Relaxed structures: Ti2Sn3O10

In Ti2Sn3O10, every Ti atom was replaced by Ge, Zr or Hf. Each began in the structure of Ti2Sn3O10, and the atoms and the lattice relaxed within its symmetry.

Hf2Sn3O10 (Cmmm), held on the lattice of Ti2Sn3O10, relaxed in PBE:
{"group": "Cmmm", "cell": {"a": 6.723, "b": 6.733, "c": 15.656}, "sites": [["Hf", "2b", 0, 0.5, 0], ["Hf", "2d", 0, 0, 0.5], ["Hf", "4l", 0, 0.5, 0.2002], ["O", "4g", 0.1954, 0, 0], ["O", "4j", 0, 0.3048, 0.5], ["O", "8n", 0, 0.3022, 0.3005], ["O", "8n", 0, 0.303, 0.1002], ["O", "8o", 0.1952, 0, 0.1996], ["O", "8o", 0.1976, 0, 0.3996], ["Sn", "4k", 0, 0, 0.0999], ["Sn", "4k", 0, 0, 0.2998], ["Sn", "4l", 0, 0.5, 0.4001]]}
